Relaxed structures: BaNi2As2

In BaNi2As2, every Ni atom was replaced by Co, Cu or Pd. Each began in the structure of BaNi2As2, and the atoms and the lattice relaxed within its symmetry.

BaNi2As2 (C2/m), relaxed in PBE (Quantum ESPRESSO):
{"group": "C2/m", "cell": {"a": 12.435, "b": 4.167, "c": 4.182, "beta": 109.18}, "sites": [["As", "4i", 0.1545, 0.5, 0.6367], ["Ba", "2a", 0, 0, 0], ["Ni", "4i", 0.2494, 0, 0.7745]]}

BaCo2As2 (I4/mmm), spin-polarized, relaxed in PBE (Quantum ESPRESSO):
{"group": "I4/mmm", "cell": {"a": 3.971, "c": 12.629}, "sites": [["As", "4e", 0, 0, 0.3471], ["Ba", "2a", 0, 0, 0], ["Co", "4d", 0, 0.5, 0.25]]}

BaCu2As2 (C2/m), relaxed in PBE (Quantum ESPRESSO):
{"group": "C2/m", "cell": {"a": 12.138, "b": 4.28, "c": 4.328, "beta": 110.68}, "sites": [["As", "4i", 0.1399, 0.5, 0.6061], ["Ba", "2a", 0, 0, 0], ["Cu", "4i", 0.249, 0, 0.7901]]}

BaPd2As2 (C2/m), relaxed in PBE (Quantum ESPRESSO):
{"group": "C2/m", "cell": {"a": 11.524, "b": 4.534, "c": 4.554, "beta": 113.1}, "sites": [["As", "4i", 0.1318, 0.5, 0.616], ["Ba", "2a", 0, 0, 0], ["Pd", "4i", 0.2489, 0, 0.7743]]}

BaPd2As2 (C2/m), held on the lattice of BaNi2As2, relaxed in PBE (Quantum ESPRESSO):
{"group": "C2/m", "cell": {"a": 12.439, "b": 4.166, "c": 4.181, "beta": 109.18}, "sites": [["As", "4i", 0.1309, 0.5, 0.6316], ["Ba", "2a", 0, 0, 0], ["Pd", "4i", 0.2497, 0.5, 0.2489]]}
